Relaxed structures: YNbO4

In YNbO4, one Nb atom in 4 was replaced by Al, Zn or Lu. All runs used one cell of 24 atoms, in which the atoms and the lattice relaxed.

Al substituting for Nb in YNbO4 (C2/c), 1 in 4, spin-polarized, relaxed in r2SCAN:
24
Lattice="0.148 -5.4862 3.7721 0.148 5.4862 3.7721 -7.0754 0 0.0355" pbc="T T T"
O -2.365 -0.391 0.814
Al -4.385 1.099 0.965
O -6.405 -0.391 1.116
O -4.654 -2.286 2.519
O -1.156 3.185 2.452
O -4.299 0.394 2.593
Y -2.542 -1.382 2.832
Nb -6.054 -1.126 2.829
Y -6.08 4.105 2.87
O -0.899 0.363 3.028
O -0.39 -2.301 3.215
O -3.969 3.2 3.183
O -2.856 -3.252 4.359
O -6.335 2.313 4.389
O -5.836 -0.364 4.598
Y -0.699 -4.096 4.72
Nb -0.699 1.211 4.72
Y -4.237 1.391 4.737
O -2.639 -0.364 4.876
O -5.618 -3.252 5.116
O -2.139 2.313 5.085
O -0.5 0.363 6.412
Nb -2.42 -1.126 6.645
O -4.175 0.394 6.881

Al substituting for Nb in YNbO4 (C2/c), 1 in 4, spin-polarized, relaxed in PBEsol:
24
Lattice="0.1483 -5.438 3.7547 0.1483 5.438 3.7547 -7.0426 0 0.0335" pbc="T T T"
O -2.349 -0.4 0.826
Al -4.365 1.183 0.96
O -6.38 -0.4 1.093
O -4.618 -2.275 2.495
O -1.146 3.141 2.468
O -4.281 0.382 2.573
Y -2.52 -1.404 2.845
Nb -6.028 -1.114 2.804
Y -6.06 4.034 2.829
O -0.881 0.335 3.007
O -0.392 -2.297 3.173
O -3.963 3.163 3.179
O -2.802 -3.192 4.348
O -6.301 2.297 4.382
O -5.82 -0.339 4.572
Y -0.695 -4.047 4.698
Nb -0.695 1.183 4.698
Y -4.216 1.38 4.714
O -2.613 -0.339 4.857
O -2.131 2.297 5.046
O -5.631 -3.192 5.081
O -0.509 0.335 6.388
Nb -2.405 -1.114 6.625
O -4.152 0.382 6.856

Zn substituting for Nb in YNbO4 (C2/c), 1 in 4, spin-polarized, relaxed in r2SCAN:
24
Lattice="0.1594 -5.4886 3.8372 0.1594 5.4886 3.8372 -7.0316 0 0.014" pbc="T T T"
O -2.407 -0.374 0.82
Zn -4.355 0.952 0.968
O -6.303 -0.374 1.116
O -4.618 -2.286 2.531
O -1.17 3.197 2.481
O -4.254 0.34 2.786
Y -2.517 -1.376 2.874
Nb -5.994 -1.105 2.868
Y -6.034 4.113 2.899
O -0.87 0.368 3.056
O -3.933 3.203 3.242
O -0.349 -2.292 3.279
O -2.771 -3.193 4.391
O -6.308 2.313 4.435
O -5.839 -0.362 4.665
Y -0.68 -4.083 4.798
Nb -0.68 1.166 4.798
Y -4.196 1.432 4.805
O -2.552 -0.362 4.945
O -5.62 -3.193 5.219
O -2.083 2.313 5.175
O -0.49 0.368 6.541
Nb -2.397 -1.105 6.742
O -4.137 0.34 6.825

Zn substituting for Nb in YNbO4 (C2/c), 1 in 4, spin-polarized, relaxed in PBEsol:
24
Lattice="0.1391 -5.4471 3.806 0.1391 5.4471 3.806 -7.008 0 0.0499" pbc="T T T"
O -2.35 -0.403 0.825
Zn -4.345 1.109 0.983
O -6.34 -0.403 1.14
O -4.601 -2.291 2.529
O -1.188 3.146 2.471
O -4.265 0.318 2.758
Y -2.52 -1.383 2.872
Nb -5.977 -1.099 2.868
Y -6.031 4.064 2.899
O -0.886 0.34 3.037
O -3.951 3.156 3.242
O -0.355 -2.301 3.25
O -2.743 -3.126 4.393
O -6.307 2.303 4.439
O -5.848 -0.33 4.662
Y -0.702 -4.056 4.764
Nb -0.702 1.148 4.764
Y -4.206 1.4 4.789
O -2.564 -0.33 4.915
O -2.105 2.303 5.139
O -5.67 -3.126 5.184
O -0.518 0.34 6.49
Nb -2.436 -1.099 6.709
O -4.147 0.318 6.82

Lu substituting for Nb in YNbO4 (C2/c), 1 in 4, spin-polarized, relaxed in r2SCAN:
24
Lattice="0.0844 -5.4867 3.7776 0.0844 5.4867 3.7776 -7.2517 0 0.1609" pbc="T T T"
O -2.57 -0.344 0.762
Lu -4.511 1.201 1.045
Y -0.885 1.367 0.965
O -6.453 -0.344 1.328
O -1.349 3.187 2.5
O -4.711 -2.482 2.747
Y -2.584 -1.346 2.905
O -4.347 0.144 2.876
Nb -6.068 -1.21 2.981
O -1.099 0.423 3.045
O -4.227 3.005 3.12
O -0.337 -2.299 3.207
O -2.725 -2.993 4.509
O -6.599 2.355 4.51
O -6.157 -0.302 4.655
Nb -0.801 1.247 4.742
Y -4.427 1.321 4.823
O -2.696 -0.302 4.99
O -6.129 -2.993 5.136
O -2.255 2.355 5.136
O -0.503 0.423 6.439
Y -6.269 -1.346 6.74
Nb -2.785 -1.21 6.664
O -4.507 0.144 6.77

Lu substituting for Nb in YNbO4 (C2/c), 1 in 4, spin-polarized, relaxed in PBEsol:
24
Lattice="0.1043 -5.4328 3.7877 0.1043 5.4328 3.7877 -7.1594 0 0.1211" pbc="T T T"
O -2.549 -0.328 0.774
Lu -4.449 1.171 1.023
O -6.348 -0.328 1.271
O -1.258 3.159 2.552
O -4.675 -2.447 2.689
Y -2.561 -1.357 2.895
Nb -6.025 -1.18 2.946
O -4.297 0.15 2.885
O -1.027 0.4 3.025
O -4.118 2.986 3.144
O -0.375 -2.274 3.16
O -2.696 -2.956 4.5
O -6.477 2.322 4.492
Y -0.765 -4.029 4.75
O -6.101 -0.303 4.655
Nb -0.765 1.193 4.75
Y -4.344 1.314 4.81
O -2.587 -0.303 4.966
O -5.992 -2.956 5.12
O -2.211 2.322 5.129
O -0.502 0.4 6.475
Y -6.128 -1.357 6.725
Nb -2.664 -1.18 6.675
O -4.391 0.15 6.736
